Relaxed structures: PtFeCo3Ni3

The amount of Cu in strained PtFeCo3Ni3 was varied, by putting it in place of one Co atom (next to 4 Co, 4 Fe and 4 Ni) in cells of 32 and 16 atoms. In each cell the atoms and the lattice normal to the strained plane relaxed.

PtFeCo3Ni3 (P4mm), under -1.5% of biaxial strain in the (001) plane, spin-polarized, relaxed in PBE (VASP):
{"group": "P4mm", "cell": {"a": 3.54, "c": 7.363}, "sites": [["Co", "1b", 0.5, 0.5, 0.5015], ["Co", "2c", 0, 0.5, 0.256], ["Fe", "1a", 0, 0, 0.5008], ["Ni", "1b", 0.5, 0.5, 0.0031], ["Ni", "2c", 0, 0.5, 0.7407], ["Pt", "1a", 0, 0, 0.0012]]}

PtFeCo3Ni3 (P4mm), under -1.5% of biaxial strain in the (001) plane, spin-polarized, relaxed in r2SCAN (VASP):
{"group": "P4mm", "cell": {"a": 3.54, "c": 7.341}, "sites": [["Co", "1b", 0.5, 0.5, 0.5077], ["Co", "2c", 0, 0.5, 0.2505], ["Fe", "1a", 0, 0, 0.5033], ["Ni", "1b", 0.5, 0.5, 0.002], ["Ni", "2c", 0, 0.5, 0.7433], ["Pt", "1a", 0, 0, 0.9994]]}

Cu substituting for Co (next to 4 Co, 4 Fe and 4 Ni) in PtFeCo3Ni3 (P4mm), under -1.5% of biaxial strain in the (001) plane, 8.33% Cu, spin-polarized, relaxed in PBE (VASP):
{"group": "I4mm", "cell": {"a": 7.081, "c": 14.756}, "sites": [["Co", "2a", 0, 0, 0.0014], ["Co", "4b", 0, 0.5, 0.0016], ["Co", "8d", 0, 0.2499, 0.8771], ["Co", "8d", 0, 0.2529, 0.3783], ["Cu", "2a", 0, 0, 0.5006], ["Fe", "8c", 0.2468, 0.2468, 0.9999], ["Ni", "2a", 0, 0, 0.2526], ["Ni", "2a", 0, 0, 0.7506], ["Ni", "4b", 0, 0.5, 0.2518], ["Ni", "8d", 0, 0.2494, 0.1205], ["Ni", "8d", 0, 0.252, 0.6209], ["Pt", "8c", 0.2498, 0.2498, 0.2504]]}

Cu substituting for Co (next to 4 Co, 4 Fe and 4 Ni) in PtFeCo3Ni3 (P4mm), under -1.5% of biaxial strain in the (001) plane, 16.7% Cu, spin-polarized, relaxed in PBE (VASP):
{"group": "I4mm", "cell": {"a": 5.007, "c": 14.752}, "sites": [["Co", "2a", 0, 0, 0.752], ["Co", "8c", 0.2469, 0.2469, 0.6277], ["Cu", "2a", 0, 0, 0.2503], ["Fe", "4b", 0, 0.5, 0.2497], ["Ni", "2a", 0, 0, 0.0017], ["Ni", "2a", 0, 0, 0.5021], ["Ni", "8c", 0.2486, 0.2486, 0.8707], ["Pt", "4b", 0, 0.5, 0.0003]]}

Cu substituting for Co (next to 4 Co, 4 Fe and 4 Ni) in PtFeCo3Ni3 (P4mm), under -1.5% of biaxial strain in the (001) plane, 16.7% Cu, spin-polarized, relaxed in r2SCAN (VASP):
{"group": "I4mm", "cell": {"a": 5.007, "c": 14.597}, "sites": [["Co", "2a", 0, 0, 0.7546], ["Co", "8c", 0.248, 0.248, 0.6267], ["Cu", "2a", 0, 0, 0.2518], ["Fe", "4b", 0, 0.5, 0.2505], ["Ni", "2a", 0, 0, 0.001], ["Ni", "2a", 0, 0, 0.5], ["Ni", "8c", 0.2496, 0.2496, 0.8713], ["Pt", "4b", 0, 0.5, 0.4997]]}
